Monoclinic Y6C2NO3 from first principles

This crystal was derived from Y2NO (R-3m) by replacing 66.7% of the N by C in an ordered pattern.

How was it computed?
The geometry is from r2SCAN (500 eV cutoff) under symmetry constraints. Values from PBEsol and the machine-learned potential SevenNet-0 follow a separate relaxation.

Computing times, on virtual CPUs of a shared AMD EPYC server
Method | k-points | One run
r2SCAN | 6×6×6 | 1.7 min on 1 CPU
PBEsol | 6×6×6 | 65 s on 1 CPU
HSE06 | 6×6×6 | 2.3 min on 6 CPUs
SevenNet-0 | n/a | under 1 s on 1 CPU
One run is the wall time to compute the 12-atom cell from scratch, at fixed geometry with those k-points, plus any analysis of its bands, orbitals and charges, which differs between methods.

The formation energy's elemental references include diamond-cubic C. The density of states is a broadened average over interpolated bands, and can be 20% or more from the value at the Fermi level itself.

What does the calculation predict?
Formation energy (eV/atom): r2SCAN gives −2.234, PBEsol gives −2.074, SevenNet-0 gives −1.965
Volume per atom (Å³): r2SCAN gives 14.91, PBEsol gives 14.53, SevenNet-0 gives 15.14
Bulk modulus (GPa): PBEsol gives 150, SevenNet-0 gives 139
Density of states within 0.4 eV of E_F (states/eV per atom): r2SCAN gives 0.14, PBEsol gives 0.14

It has no band gap in r2SCAN, and the states at the Fermi level are mainly Y d. It has none in HSE06 either.

What is known of its stability?
At 0 K, r2SCAN finds no imaginary vibration at the zone centre. Its r2SCAN energy of mixing from Y2NO and Y2CO in the R-3m structure is −34 meV/atom.

Where are the atoms?
The crystal is monoclinic (C2/m). Its primitive cell in POSCAR format:
Y6C2NO3
1.0
-0.0009 -6.0392 0.0005
-5.2288 3.0188 -0.0009
1.7422 -1.0058 -5.6657
C N O Y
2 1 3 6
Direct
0.0002 0.5001 0.5
0.3332 0.1666 0.5
0.6667 0.8333 0.5
0 0 0
0.3333 0.6667 0
0.6667 0.3333 0
0.9996 0.7528 0.2581
0.3337 0.4198 0.2581
0.6667 0.086 0.259
0.3337 0.9139 0.7419
0.6667 0.5806 0.741
0.9996 0.2469 0.7419